Ba2SnF6 (Immm)

This crystal was derived from Ba2PbF6 (Immm) by replacing Pb by Sn.

We optimised the atoms and lattice with plane-wave r2SCAN in our DFT code, keeping the symmetry. We then ran the hybrid HSE06 (our DFT code) on the result. For comparison we relaxed it with PBEsol (our DFT code) and the machine-learned potential SevenNet-0.

Computing times, on virtual CPUs of a shared AMD EPYC server
Method | k-points | One run
r2SCAN (our DFT code) | 6×6×6 | 60 s on 1 CPU
PBEsol (our DFT code) | 6×6×6 | 36 s on 1 CPU
r2SCAN+rVV10 (our DFT code) | 6×6×6 | 29 s on 1 CPU
MS0 (VASP) | 6×6×6 | not given
PBE0 (VASP) | 3×3×3 | not given
HSE06 (our DFT code) | 3×3×3 | 33 s on 1 CPU
HSE06+BSE (VASP) | 5×5×5 | not given
SevenNet-0 | n/a | under 1 s on 1 CPU
One run is the wall time to compute the 9-atom cell from scratch, at fixed geometry with those k-points, plus any analysis of its bands, orbitals and charges, which differs between methods. The time of a method with +BSE in its name includes its semilocal bands and screening, but not the run whose gap it borrows.

A machine-learned potential finds that this structure, once disturbed, distorts and gains at least 13 meV per atom.

data_Ba2SnF6
_symmetry_space_group_name_H-M 'Immm'
_symmetry_Int_Tables_number 71
_cell_length_a 4.31
_cell_length_b 6.069
_cell_length_c 12.818
_cell_angle_alpha 90
_cell_angle_beta 90
_cell_angle_gamma 90
loop_
_atom_site_label
_atom_site_fract_x
_atom_site_fract_y
_atom_site_fract_z
F1 0.5 0.234 0
F2 0 0.2425 0.1604
Ba1 0 0 0.3354
Sn1 0 0 0

Ba has 8 F at 2.66 to 2.68 Å; Sn has 8 F at 2.53 to 2.58 Å.

Property | Method and value
Band gap (eV) | r2SCAN gives 4.25, HSE06 gives 5.12, PBEsol gives 3.89
Formation energy (eV/atom) | r2SCAN gives −3.535, PBEsol gives −3.326, SevenNet-0 gives −3.300
Volume per atom (Å³) | r2SCAN gives 18.63, PBEsol gives 18.22, SevenNet-0 gives 19.38
Bulk modulus (GPa) | PBEsol gives 67, SevenNet-0 gives 61
Harmonic-mean electron mass (m_e) | r2SCAN gives 0.952, PBEsol gives 0.970
Harmonic-mean hole mass (m_e) | r2SCAN gives 2.67, PBEsol gives 2.63
Long-wavelength refractive index | r2SCAN gives 1.63, PBEsol gives 1.68

In r2SCAN the gap is indirect; the valence edge is mainly F p and Sn s; the conduction edge is mainly Sn p. Excitons were added by the Bethe-Salpeter equation (HSE06+BSE, in VASP), on PBEsol bands moved rigidly to the gap of HSE06. In tests, such excitons' binding energies lay up to 35% above those of published calculations. The ions are held still. In a polar crystal their screening weakens the real binding, at times severalfold if it is well under 1 eV. The equation's k-mesh and limited bands can put its refractive index 5% off, or 10% near the absorption edge. HSE06's gap is often 1 to 3 eV too narrow in a wide-gap crystal, and about 1 eV in a thin film, which puts the excitons too low by as much, and an index up to 15% too high. In HSE06+BSE, the lowest direct exciton's binding energy is 1.39 eV, the lowest bright exciton's energy is 4.26 eV and the mean refractive index at 589 nm is 1.79. The binding energy counts from the smallest direct gap, and that exciton is bright.

At 0 K, r2SCAN finds it unstable, with imaginary vibration at the zone centre (down to 142i cm⁻¹).